Relaxed structures: Mg4Ta2O9

Biaxial strain was applied to Mg4Ta2O9 in the (11-20) plane. Positive strain is tensile. The atoms and the rest of the lattice relaxed, so that the only stress is the imposed one.

Mg4Ta2O9 (P-3c1), relaxed in PBEsol (VASP):
{"group": "P-3c1", "cell": {"a": 5.159, "c": 14.013}, "sites": [["Mg", "4d", "1/3", "2/3", 0.0166], ["Mg", "4d", "1/3", "2/3", 0.3094], ["O", "6f", 0, 0.2884, 0.25], ["O", "12g", 0.0294, 0.3478, 0.9154], ["Ta", "4c", 0, 0, 0.1427]]}

Mg4Ta2O9 (P-3c1), +1% biaxial strain in the (11-20) plane, relaxed in PBEsol (VASP):
{"group": "C2/c", "cell": {"a": 9.025, "b": 5.122, "c": 14.153, "beta": 90.0}, "sites": [["Mg", "8f", 0.1663, 0.4992, 0.9837], ["Mg", "8f", 0.1679, 0.4993, 0.1905], ["O", "4e", 0, 0.2906, 0.25], ["O", "8f", 0.0149, 0.3327, 0.5846], ["O", "8f", 0.1432, 0.1439, 0.7501], ["O", "8f", 0.1585, 0.1875, 0.085], ["O", "8f", 0.1732, 0.144, 0.4152], ["Ta", "8f", 0.0006, 0.0009, 0.3567]]}

Mg4Ta2O9 (P-3c1), +2% biaxial strain in the (11-20) plane, relaxed in PBEsol (VASP):
{"group": "C2/c", "cell": {"a": 9.115, "b": 5.085, "c": 14.293, "beta": 90.0}, "sites": [["Mg", "8f", 0.1657, 0.4984, 0.984], ["Mg", "8f", 0.1691, 0.4986, 0.1905], ["O", "4e", 0, 0.2927, 0.25], ["O", "8f", 0.015, 0.3324, 0.5846], ["O", "8f", 0.1423, 0.1437, 0.7503], ["O", "8f", 0.1578, 0.1866, 0.0854], ["O", "8f", 0.1724, 0.1436, 0.4149], ["Ta", "8f", 0.0013, 0.0019, 0.3562]]}

Mg4Ta2O9 (P-3c1), +3% biaxial strain in the (11-20) plane, relaxed in PBEsol (VASP):
{"group": "C2/c", "cell": {"a": 9.204, "b": 5.048, "c": 14.433, "beta": 90.0}, "sites": [["Mg", "8f", 0.1649, 0.4976, 0.9842], ["Mg", "8f", 0.1703, 0.4979, 0.1905], ["O", "4e", 0, 0.2948, 0.25], ["O", "8f", 0.0151, 0.332, 0.5847], ["O", "8f", 0.1414, 0.1434, 0.7505], ["O", "8f", 0.157, 0.1859, 0.0859], ["O", "8f", 0.1716, 0.1435, 0.4146], ["Ta", "8f", 0.0019, 0.003, 0.3557]]}

Mg4Ta2O9 (P-3c1), +3% biaxial strain in the (11-20) plane, other dimensions held, relaxed in PBEsol (VASP):
{"group": "C2/c", "cell": {"a": 9.204, "b": 5.159, "c": 14.433, "beta": 90.0}, "sites": [["Mg", "8f", 0.1656, 0.4986, 0.9838], ["Mg", "8f", 0.1686, 0.4992, 0.1912], ["O", "4e", 0, 0.2901, 0.25], ["O", "8f", 0.0153, 0.3284, 0.585], ["O", "8f", 0.1415, 0.1425, 0.7503], ["O", "8f", 0.1561, 0.1868, 0.0858], ["O", "8f", 0.1709, 0.1426, 0.4145], ["Ta", "8f", 0.001, 0.0021, 0.3559]]}
